Relaxed structures: CaLaAl2Si2

In CaLaAl2Si2, a fraction x of the La atoms was replaced by Y. Every composition used one cell of 12 atoms with 2 of these sites, and the atoms and the lattice relaxed.

CaLaAl2Si2 (C2/m), relaxed in r2SCAN (our DFT code):
{"group": "C2/m", "cell": {"a": 7.273, "b": 4.199, "c": 8.951, "beta": 90.01}, "sites": [["Al", "4i", 0.1667, 0.5, 0.7489], ["Ca", "2a", 0, 0, 0], ["La", "2c", 0, 0, 0.5], ["Si", "4i", "1/6", 0.5, 0.2373]]}

CaLaAl2Si2 (C2/m), relaxed in PBEsol (our DFT code):
{"group": "C2/m", "cell": {"a": 7.267, "b": 4.195, "c": 8.642, "beta": 90.02}, "sites": [["Al", "4i", 0.1667, 0.5, 0.7523], ["Ca", "2a", 0, 0, 0], ["La", "2c", 0, 0, 0.5], ["Si", "4i", 0.1666, 0.5, 0.2419]]}

CaLaAl2Si2 (C2/m), relaxed in r2SCAN+SOC (our DFT code):
{"group": "C2/m", "cell": {"a": 7.273, "b": 4.199, "c": 8.948, "beta": 90.01}, "sites": [["Al", "4i", 0.1667, 0.5, 0.749], ["Ca", "2a", 0, 0, 0], ["La", "2c", 0, 0, 0.5], ["Si", "4i", 0.1667, 0.5, 0.2374]]}

CaLaAl2Si2 (C2/m), relaxed in HISS (our DFT code):
{"group": "C2/m", "cell": {"a": 7.242, "b": 4.179, "c": 8.959, "beta": 90.01}, "sites": [["Al", "4i", 0.1667, 0.5, 0.7474], ["Ca", "2a", 0, 0, 0], ["La", "2c", 0, 0, 0.5], ["Si", "4i", 0.1667, 0.5, 0.2379]]}

CaLaAl2Si2 (C2/m), relaxed in HSE06 (our DFT code):
{"group": "C2/m", "cell": {"a": 7.265, "b": 4.192, "c": 8.907, "beta": 90.02}, "sites": [["Al", "4i", 0.1667, 0.5, 0.7485], ["Ca", "2a", 0, 0, 0], ["La", "2c", 0, 0, 0.5], ["Si", "4i", 0.1666, 0.5, 0.2388]]}

CaLaAl2Si2 (C2/m), relaxed in LDA (CP2K):
{"group": "C2/m", "cell": {"a": 7.195, "b": 4.153, "c": 8.588, "beta": 90.02}, "sites": [["Al", "4i", 0.1667, 0.5, 0.7553], ["Ca", "2a", 0, 0, 0], ["La", "2c", 0, 0, 0.5], ["Si", "4i", 0.1666, 0.5, 0.2407]]}

Ca2LaYAl4Si4 (C2/m), relaxed in PBEsol (our DFT code):
{"group": "C2/m", "cell": {"a": 18.362, "b": 4.175, "c": 7.243, "beta": 113.23}, "sites": [["Al", "4i", 0.1234, 0.5, 0.958], ["Al", "4i", 0.1264, 0, 0.4583], ["Ca", "4i", 0.25, 0.5, 0.7504], ["La", "2d", 0, 0.5, 0.5], ["Si", "4i", 0.1237, 0.5, 0.2883], ["Si", "4i", 0.1268, 0, 0.7949], ["Y", "2a", 0, 0, 0]]}

Ca2LaYAl4Si4 (C2/m), relaxed in r2SCAN+SOC (our DFT code):
{"group": "C2/m", "cell": {"a": 18.9, "b": 4.177, "c": 7.249, "beta": 112.55}, "sites": [["Al", "4i", 0.1215, 0.5, 0.2869], ["Al", "4i", 0.1251, 0, 0.7933], ["Ca", "4i", 0.25, 0.5, 0.7497], ["La", "2d", 0, 0.5, 0.5], ["Si", "4i", 0.1256, 0.5, 0.9609], ["Si", "4i", 0.1287, 0, 0.4607], ["Y", "2a", 0, 0, 0]]}

Ca2LaYAl4Si4 (C2/m), relaxed in HISS (our DFT code):
{"group": "C2/m", "cell": {"a": 18.931, "b": 4.157, "c": 7.216, "beta": 112.4}, "sites": [["Al", "4i", 0.1207, 0.5, 0.2862], ["Al", "4i", 0.1247, 0, 0.7928], ["Ca", "4i", 0.2499, 0.5, 0.7498], ["La", "2d", 0, 0.5, 0.5], ["Si", "4i", 0.1251, 0.5, 0.9604], ["Si", "4i", 0.1287, 0, 0.4608], ["Y", "2a", 0, 0, 0]]}

Ca2LaYAl4Si4 (C2/m), relaxed in HSE06 (our DFT code):
{"group": "C2/m", "cell": {"a": 18.846, "b": 4.17, "c": 7.243, "beta": 112.6}, "sites": [["Al", "4i", 0.1214, 0.5, 0.2869], ["Al", "4i", 0.1254, 0, 0.7935], ["Ca", "4i", 0.25, 0.5, 0.7497], ["La", "2d", 0, 0.5, 0.5], ["Si", "4i", 0.1243, 0.5, 0.9598], ["Si", "4i", 0.1283, 0, 0.4605], ["Y", "2a", 0, 0, 0]]}

Ca2LaYAl4Si4 (C2/m), relaxed in LDA (CP2K):
{"group": "C2/m", "cell": {"a": 18.216, "b": 4.13, "c": 7.169, "beta": 113.17}, "sites": [["Al", "4i", 0.1243, 0.5, 0.2897], ["Al", "4i", 0.1281, 0, 0.7964], ["Ca", "4i", 0.2499, 0, 0.2504], ["La", "2d", 0, 0.5, 0.5], ["Si", "4i", 0.1226, 0.5, 0.9585], ["Si", "4i", 0.1272, 0, 0.4589], ["Y", "2a", 0, 0, 0]]}

CaYAl2Si2 (C2/m), relaxed in r2SCAN (our DFT code):
{"group": "C2/m", "cell": {"a": 7.211, "b": 4.154, "c": 8.506, "beta": 90.02}, "sites": [["Al", "4i", 0.1667, 0.5, 0.7452], ["Ca", "2a", 0, 0, 0], ["Si", "4i", 0.1662, 0.5, 0.2567], ["Y", "2c", 0, 0, 0.5]]}

CaYAl2Si2 (C2/m), relaxed in PBEsol (our DFT code):
{"group": "C2/m", "cell": {"a": 7.199, "b": 4.154, "c": 8.242, "beta": 90.01}, "sites": [["Al", "4i", 0.1667, 0.5, 0.7474], ["Ca", "2a", 0, 0, 0], ["Si", "4i", 0.1665, 0.5, 0.2584], ["Y", "2c", 0, 0, 0.5]]}

CaYAl2Si2 (C2/m), relaxed in r2SCAN+SOC (our DFT code):
{"group": "C2/m", "cell": {"a": 7.21, "b": 4.154, "c": 8.507, "beta": 90.02}, "sites": [["Al", "4i", 0.1667, 0.5, 0.7454], ["Ca", "2a", 0, 0, 0], ["Si", "4i", 0.1662, 0.5, 0.2568], ["Y", "2c", 0, 0, 0.5]]}

CaYAl2Si2 (C2/m), relaxed in HSE06 (our DFT code):
{"group": "C2/m", "cell": {"a": 7.203, "b": 4.149, "c": 8.49, "beta": 90.03}, "sites": [["Al", "4i", 0.1667, 0.5, 0.7465], ["Ca", "2a", 0, 0, 0], ["Si", "4i", 0.1662, 0.5, 0.2591], ["Y", "2c", 0, 0, 0.5]]}

CaYAl2Si2 (C2/m), relaxed in LDA (CP2K):
{"group": "C2/m", "cell": {"a": 7.116, "b": 4.105, "c": 8.167, "beta": 90.0}, "sites": [["Al", "4i", 0.1667, 0.5, 0.7509], ["Ca", "2a", 0, 0, 0], ["Si", "4i", 0.1665, 0.5, 0.2628], ["Y", "2c", 0, 0, 0.5]]}
